Trigonal Co6Cu from first principles

Co6Cu was modelled from Co6Pd (P-3m1; itself made from Co by substitution) by replacing Pd by Cu.

How was it computed?
The geometry is from PBEsol (VASP, 500 eV cutoff) under symmetry constraints. Values from the machine-learned potential PET-OMat-S follow a separate relaxation.

Computing times, on virtual CPUs of a shared server
Method | k-points | One run
PBEsol (VASP) | 16×16×1 | 4.1 min on 16 CPUs
PET-OMat-S | n/a | under 1 s on 1 CPU
One run is the wall time to compute the 14-atom cell from scratch, at fixed geometry with those k-points, plus any analysis of its bands, orbitals and charges, which differs between methods.

The density of states is a broadened average over interpolated bands, and can be 20% or more from the value at the Fermi level itself. The spins were started parallel, and another order may lie lower.

Where are the atoms?
The crystal is trigonal (P-3m1). Its primitive cell in extended XYZ format, in Å:
14
Lattice="-1.229 2.1287 0 -1.229 -2.1287 0 0 0 28.0553" pbc="T T T"
Co -1.229 -0.71 22.905
Co -1.229 -0.71 27.098
Co -1.229 0.71 0.957
Co -1.229 0.71 5.15
Co -1.229 -0.71 7.09
Co -1.229 0.71 9.087
Co -1.229 -0.71 11.056
Co -1.229 0.71 13.038
Co -1.229 -0.71 15.017
Co -1.229 0.71 17
Co -1.229 -0.71 18.968
Co -1.229 0.71 20.965
Cu -1.229 0.71 25
Cu -1.229 -0.71 3.055

What does the calculation predict?
Formation energy (eV/atom): PBEsol gives 0.033, PET-OMat-S gives 0.035
Spin moment per atom (μB): PBEsol gives 1.34
Volume per atom (Å³): PBEsol gives 10.49, PET-OMat-S gives 10.96
Bulk modulus (GPa): PET-OMat-S gives 165
Density of states within 0.4 eV of E_F (states/eV per atom): PBEsol gives 0.92

It has no band gap in PBEsol, and the states at the Fermi level are mainly Co d.

What is known of its stability?
At 0 K, PET-OMat-S finds no imaginary vibration at the zone centre. In PBEsol it is unstable against its elements.